Relaxed structures: Ni4AgS8

Films of Ni4AgS8 with (001) faces were cut to different thicknesses. Each has the bulk's composition, and bare surfaces. Indices refer to the conventional cell of the ordered crystal (F-43m). The in-plane lattice was held at the bulk's, and all atoms relaxed.

Ni4AgS8 (F-43m), relaxed in PBEsol (VASP):
{"group": "F-43m", "cell": {"a": 9.57}, "sites": [["Ag", "4a", 0, 0, 0], ["Ni", "16e", 0.1225, 0.1225, 0.3775], ["S", "16e", 0.1111, 0.1111, 0.6111], ["S", "16e", 0.1428, 0.1428, 0.1428]]}

The (001) surface of Ni4AgS8 (F-43m), 4.8 Å film, relaxed in r2SCAN (VASP):
13
Lattice="6.8243 0 0 0 6.8243 0 0 0 15.7336" pbc="T T F"
S 3.412 1.312 6.605
S 0 1.38 6.577
S 0 5.444 6.577
S 3.412 5.513 6.605
Ni 1.686 0 6.947
Ni 5.139 0 6.947
Ag 3.412 3.412 7.867
Ni 0 1.686 8.787
Ni 0 5.139 8.787
S 1.312 3.412 9.128
S 5.513 3.412 9.128
S 1.38 0 9.157
S 5.444 0 9.157

The (001) surface of Ni4AgS8 (F-43m), 4.8 Å film, relaxed in PBEsol (VASP):
13
Lattice="6.7666 0 0 0 6.7666 0 0 0 15.7336" pbc="T T F"
S 0 1.35 6.556
S 0 5.417 6.556
S 3.383 1.303 6.654
S 3.383 5.463 6.654
Ni 1.67 0 6.987
Ni 5.096 0 6.987
Ag 3.383 3.383 7.867
Ni 0 1.67 8.747
Ni 0 5.096 8.747
S 1.303 3.383 9.08
S 5.463 3.383 9.08
S 1.35 0 9.178
S 5.417 0 9.178

The (001) surface of Ni4AgS8 (F-43m), 9.6 Å film, relaxed in r2SCAN (VASP):
26
Lattice="6.8243 0 0 0 6.8243 0 0 0 20.5188" pbc="T T F"
S 3.412 1.303 6.443
S 3.412 5.521 6.443
S 0 1.463 6.838
S 0 5.361 6.838
Ni 1.695 0 6.897
Ni 5.129 0 6.897
Ag 3.412 3.412 7.632
S 1.504 0 9.109
S 5.32 0 9.109
Ni 0 1.662 9.097
Ni 0 5.162 9.097
S 1.477 3.412 9.17
S 5.347 3.412 9.17
S 0 1.935 11.349
S 0 4.889 11.349
S 3.412 1.908 11.41
Ni 1.75 3.412 11.422
Ni 5.074 3.412 11.422
S 3.412 4.916 11.41
Ag 0 0 12.887
Ni 3.412 1.717 13.622
Ni 3.412 5.107 13.622
S 1.949 3.412 13.681
S 4.875 3.412 13.681
S 2.109 0 14.076
S 4.716 0 14.076

The (001) surface of Ni4AgS8 (F-43m), 9.6 Å film, relaxed in PBEsol (VASP):
26
Lattice="6.7666 0 0 0 6.7666 0 0 0 20.5188" pbc="T T F"
S 3.383 1.3 6.488
S 3.383 5.467 6.488
Ni 1.689 0 6.942
Ni 5.078 0 6.942
S 0 1.432 6.885
S 0 5.334 6.885
Ag 3.383 3.383 7.689
S 1.498 0 9.146
S 5.268 0 9.146
Ni 0 1.641 9.119
Ni 0 5.125 9.119
S 1.454 3.383 9.175
S 5.313 3.383 9.175
S 0 1.929 11.344
S 0 4.837 11.344
S 3.383 1.885 11.373
Ni 1.742 3.383 11.4
Ni 5.025 3.383 11.4
S 3.383 4.882 11.373
Ag 0 0 12.83
Ni 3.383 1.695 13.577
S 1.951 3.383 13.634
S 4.815 3.383 13.634
Ni 3.383 5.072 13.577
S 2.084 0 14.031
S 4.683 0 14.031

The (001) surface of Ni4AgS8 (F-43m), 14.4 Å film, relaxed in r2SCAN (VASP):
39
Lattice="6.8243 0 0 0 6.8243 0 0 0 25.3041" pbc="T T F"
S 3.412 1.301 6.397
S 3.412 5.524 6.397
S 0 1.473 6.804
S 0 5.351 6.804
Ni 1.691 0 6.863
Ni 5.133 0 6.863
Ag 3.412 3.412 7.562
S 1.479 0 9.07
S 5.345 0 9.07
Ni 0 1.688 9.061
Ni 0 5.137 9.061
S 1.52 3.412 9.17
S 5.304 3.412 9.17
S 0 1.973 11.288
S 0 4.851 11.288
Ni 1.755 3.412 11.467
Ni 5.069 3.412 11.467
S 3.412 1.885 11.583
S 3.412 4.94 11.583
Ag 0 0 12.652
S 1.885 3.412 13.721
S 4.94 3.412 13.721
Ni 3.412 1.755 13.837
Ni 3.412 5.069 13.837
S 1.973 0 14.016
S 4.851 0 14.016
S 3.412 1.52 16.134
S 3.412 5.304 16.134
Ni 1.688 0 16.243
Ni 5.137 0 16.243
S 0 1.479 16.234
S 0 5.345 16.234
Ag 3.412 3.412 17.742
Ni 0 1.691 18.441
Ni 0 5.133 18.441
S 1.473 0 18.5
S 5.351 0 18.5
S 1.301 3.412 18.907
S 5.524 3.412 18.907

The (001) surface of Ni4AgS8 (F-43m), 14.4 Å film, relaxed in PBEsol (VASP):
39
Lattice="6.7666 0 0 0 6.7666 0 0 0 25.3041" pbc="T T F"
S 3.383 1.297 6.456
S 3.383 5.47 6.456
Ni 1.682 0 6.916
Ni 5.084 0 6.916
S 0 1.445 6.857
S 0 5.322 6.857
Ag 3.383 3.383 7.636
S 1.465 0 9.109
S 5.301 0 9.109
Ni 0 1.672 9.092
Ni 0 5.095 9.092
S 1.499 3.383 9.199
S 5.267 3.383 9.199
S 0 1.96 11.298
S 0 4.806 11.298
Ni 1.741 3.383 11.476
Ni 5.026 3.383 11.476
S 3.383 1.871 11.594
S 3.383 4.895 11.594
Ag 0 0 12.652
S 1.871 3.383 13.71
S 4.895 3.383 13.71
Ni 3.383 1.741 13.828
Ni 3.383 5.026 13.828
S 1.96 0 14.006
S 4.806 0 14.006
S 3.383 1.499 16.106
S 3.383 5.267 16.106
Ni 1.672 0 16.212
Ni 5.095 0 16.212
S 0 1.465 16.195
S 0 5.301 16.195
Ag 3.383 3.383 17.668
S 1.445 0 18.447
S 5.322 0 18.447
Ni 0 1.682 18.388
Ni 0 5.084 18.388
S 1.297 3.383 18.848
S 5.47 3.383 18.848
